Relaxed structures: Ba2N2Cl

In Ba2N2Cl, every Ba atom was replaced by Ca or Sr. Each began in the structure of Ba2N2Cl, and the atoms and the lattice relaxed within its symmetry.

Ba2N2Cl (C2/c), relaxed in PBEsol:
{"group": "C2/c", "cell": {"a": 15.375, "b": 4.228, "c": 7.11, "beta": 101.97}, "sites": [["Ba", "8f", 0.1442, 0.2023, 0.1503], ["Cl", "4e", 0, 0.2924, 0.75], ["N", "8f", 0.2257, 0.3586, 0.525]]}

Ba2N2Cl (C2/c), relaxed in HISS:
{"group": "C2/c", "cell": {"a": 15.556, "b": 4.301, "c": 7.168, "beta": 102.29}, "sites": [["Ba", "8f", 0.1457, 0.2134, 0.1558], ["Cl", "4e", 0, 0.2795, 0.75], ["N", "8f", 0.2261, 0.3541, 0.5257]]}

Ca2N2Cl (C2/c), relaxed in r2SCAN:
{"group": "C2/c", "cell": {"a": 13.924, "b": 3.872, "c": 6.448, "beta": 103.52}, "sites": [["Ca", "8f", 0.1506, 0.1965, 0.6588], ["Cl", "4e", 0, 0.245, 0.25], ["N", "8f", 0.2204, 0.3658, 0.0272]]}

Ca2N2Cl (C2/c), relaxed in HISS:
{"group": "C2/c", "cell": {"a": 13.948, "b": 3.869, "c": 6.452, "beta": 103.97}, "sites": [["Ca", "8f", 0.1513, 0.2012, 0.6599], ["Cl", "4e", 0, 0.2362, 0.25], ["N", "8f", 0.221, 0.3649, 0.0268]]}

Ca2N2Cl (C2/c), relaxed in HSE06:
{"group": "C2/c", "cell": {"a": 13.996, "b": 3.881, "c": 6.472, "beta": 103.85}, "sites": [["Ca", "8f", 0.1514, 0.2018, 0.6599], ["Cl", "4e", 0, 0.236, 0.25], ["N", "8f", 0.221, 0.3652, 0.0271]]}

Sr2N2Cl (C2/c), relaxed in PBEsol:
{"group": "C2/c", "cell": {"a": 14.512, "b": 4.021, "c": 6.748, "beta": 102.56}, "sites": [["Cl", "4e", 0, 0.2739, 0.75], ["N", "8f", 0.2228, 0.3636, 0.5264], ["Sr", "8f", 0.1471, 0.1957, 0.1537]]}

Sr2N2Cl (C2/c), relaxed in HISS:
{"group": "C2/c", "cell": {"a": 14.67, "b": 4.067, "c": 6.801, "beta": 103.04}, "sites": [["Cl", "4e", 0, 0.2613, 0.75], ["N", "8f", 0.2232, 0.3601, 0.5267], ["Sr", "8f", 0.1484, 0.2051, 0.1581]]}

Sr2N2Cl (C2/c), relaxed in HSE06:
{"group": "C2/c", "cell": {"a": 14.743, "b": 4.082, "c": 6.825, "beta": 102.94}, "sites": [["Cl", "4e", 0, 0.2597, 0.75], ["N", "8f", 0.2232, 0.3603, 0.527], ["Sr", "8f", 0.1486, 0.2061, 0.158]]}

Sr2N2Cl (C2/c), held on the lattice of Ba2N2Cl, relaxed in PBEsol:
{"group": "C2/c", "cell": {"a": 15.377, "b": 4.228, "c": 7.109, "beta": 101.97}, "sites": [["Cl", "4e", 0, 0.2015, 0.75], ["N", "8f", 0.2271, 0.3673, 0.526], ["Sr", "8f", 0.1551, 0.1986, 0.1478]]}

Sr2N2Cl (C2/c), held on the lattice of Ba2N2Cl, relaxed in r2SCAN:
{"group": "C2/c", "cell": {"a": 15.605, "b": 4.304, "c": 7.196, "beta": 101.88}, "sites": [["Cl", "4e", 0, 0.2057, 0.75], ["N", "8f", 0.2266, 0.3629, 0.5272], ["Sr", "8f", 0.1552, 0.2102, 0.1558]]}

Sr2N2Cl (C2/c), held on the lattice of Ba2N2Cl, relaxed in HISS:
{"group": "C2/c", "cell": {"a": 15.555, "b": 4.3, "c": 7.166, "beta": 102.28}, "sites": [["Cl", "4e", 0, 0.2074, 0.75], ["N", "8f", 0.226, 0.3577, 0.5276], ["Sr", "8f", 0.1547, 0.224, 0.1642]]}

Sr2N2Cl (C2/c), held on the lattice of Ba2N2Cl, relaxed in HSE06:
{"group": "C2/c", "cell": {"a": 15.637, "b": 4.313, "c": 7.193, "beta": 102.22}, "sites": [["Cl", "4e", 0, 0.2079, 0.75], ["N", "8f", 0.2262, 0.3582, 0.5279], ["Sr", "8f", 0.1549, 0.2255, 0.164]]}
